Relaxed structures: InAl5P3As3

The amount of Sn in InAl5P3As3 was varied, by putting it in place of one Al atom (site 4 of 5) in cells of 36 and 12 atoms. In each cell the atoms and the lattice relaxed.

Sn substituting for Al (site 4 of 5) in InAl5P3As3 (P3m1), 6.67% Sn, relaxed in r2SCAN (VASP):
{"group": "P31m", "cell": {"a": 6.446, "c": 18.195}, "sites": [["Al", "1a", 0, 0, 0.0085], ["Al", "1a", 0, 0, 0.1718], ["Al", "1a", 0, 0, 0.4991], ["Al", "1a", 0, 0, 0.6615], ["Al", "2b", "1/3", "2/3", 0.0091], ["Al", "2b", "1/3", "2/3", 0.1742], ["Al", "2b", "1/3", "2/3", 0.3348], ["Al", "2b", "1/3", "2/3", 0.4957], ["Al", "2b", "1/3", "2/3", 0.6604], ["As", "3c", 0, 0.3337, 0.5755], ["As", "3c", 0, 0.3338, 0.9295], ["As", "3c", 0, 0.6661, 0.0918], ["In", "1a", 0, 0, 0.8286], ["In", "2b", "1/3", "2/3", 0.8283], ["P", "3c", 0, 0.3431, 0.2506], ["P", "3c", 0, 0.6547, 0.4169], ["P", "3c", 0, 0.6664, 0.7323], ["Sn", "1a", 0, 0, 0.3355]]}

Sn substituting for Al (site 4 of 5) in InAl5P3As3 (P3m1), 6.67% Sn, relaxed in PBEsol (VASP):
{"group": "P31m", "cell": {"a": 6.415, "c": 18.279}, "sites": [["Al", "1a", 0, 0, 0.0089], ["Al", "1a", 0, 0, 0.1735], ["Al", "1a", 0, 0, 0.4977], ["Al", "1a", 0, 0, 0.661], ["Al", "2b", "1/3", "2/3", 0.0096], ["Al", "2b", "1/3", "2/3", 0.1747], ["Al", "2b", "1/3", "2/3", 0.335], ["Al", "2b", "1/3", "2/3", 0.4957], ["Al", "2b", "1/3", "2/3", 0.6603], ["As", "3c", 0, 0.3334, 0.576], ["As", "3c", 0, 0.3341, 0.9288], ["As", "3c", 0, 0.6668, 0.0917], ["In", "1a", 0, 0, 0.8275], ["In", "2b", "1/3", "2/3", 0.8272], ["P", "3c", 0, 0.3439, 0.2506], ["P", "3c", 0, 0.6542, 0.4175], ["P", "3c", 0, 0.6662, 0.7323], ["Sn", "1a", 0, 0, 0.3357]]}

Sn substituting for Al (site 4 of 5) in InAl5P3As3 (P3m1), 20% Sn, relaxed in r2SCAN (VASP):
12
Lattice="1.8742 -3.2462 0 1.8742 3.2462 0 0 0 18.6269" pbc="T T T"
Al 0 0 0.089
As 1.874 -1.082 1.571
Al 0 0 3.104
P 1.874 1.082 4.417
Sn 0 0 6.25
P 1.874 -1.082 8.015
Al 0 0 9.394
As 1.874 1.082 10.851
Al 0 0 12.38
P 1.874 -1.082 13.684
In 0 0 15.429
As 1.874 1.082 17.265

Sn substituting for Al (site 4 of 5) in InAl5P3As3 (P3m1), 20% Sn, relaxed in PBEsol (VASP):
12
Lattice="1.8625 -3.226 0 1.8625 3.226 0 0 0 18.731" pbc="T T T"
Al 0 0 0.093
As 1.863 -1.075 1.585
Al 0 0 3.132
P 1.863 1.075 4.444
Sn 0 0 6.273
P 1.863 -1.075 8.066
Al 0 0 9.415
As 1.863 1.075 10.916
Al 0 0 12.46
P 1.863 -1.075 13.769
In 0 0 15.511
As 1.863 1.075 17.356
